Relaxed structures: MgO

The outermost plane of O on both faces of a (001) film of MgO was replaced by S, Se or Te. The film has 8 atoms in its cell. They relaxed, at the in-plane lattice that an earlier step gave it.

A (001) film of MgO, about 8 Å thick, relaxed in LDA (VASP):
8
Lattice="2.9429 0 0 0 2.9429 0 0 0 19.243" pbc="T T F"
O 0 0 6.476
Mg 1.471 1.471 6.517
Mg 0 0 8.576
O 1.471 1.471 8.584
O 0 0 10.659
Mg 1.471 1.471 10.667
Mg 0 0 12.726
O 1.471 1.471 12.767

A (001) film of MgO, about 8 Å thick, with S for the outermost O, relaxed in LDA (VASP):
8
Lattice="2.9429 0 0 0 2.9429 0 0 0 19.2912" pbc="T T F"
S 0 0 5.75
Mg 1.471 1.471 6.536
Mg 0 0 8.59
O 1.471 1.471 8.616
O 0 0 10.675
Mg 1.471 1.471 10.702
Mg 0 0 12.755
S 1.471 1.471 13.541

A (001) film of MgO, about 8 Å thick, with Se for the outermost O, relaxed in LDA (VASP):
8
Lattice="2.9429 0 0 0 2.9429 0 0 0 19.2912" pbc="T T F"
Se 0 0 4.324
Mg 1.471 1.471 6.061
Mg 0 0 8.598
O 1.471 1.471 8.581
O 0 0 10.71
Mg 1.471 1.471 10.693
Mg 0 0 13.23
Se 1.471 1.471 14.967

A (001) film of MgO, about 8 Å thick, with Te for the outermost O, relaxed in LDA (VASP):
8
Lattice="2.9429 0 0 0 2.9429 0 0 0 19.2912" pbc="T T F"
Te 0 0 3.356
Mg 1.471 1.471 6.235
Mg 0 0 8.598
O 1.471 1.471 8.597
O 0 0 10.694
Mg 1.471 1.471 10.693
Mg 0 0 13.056
Te 1.471 1.471 15.936
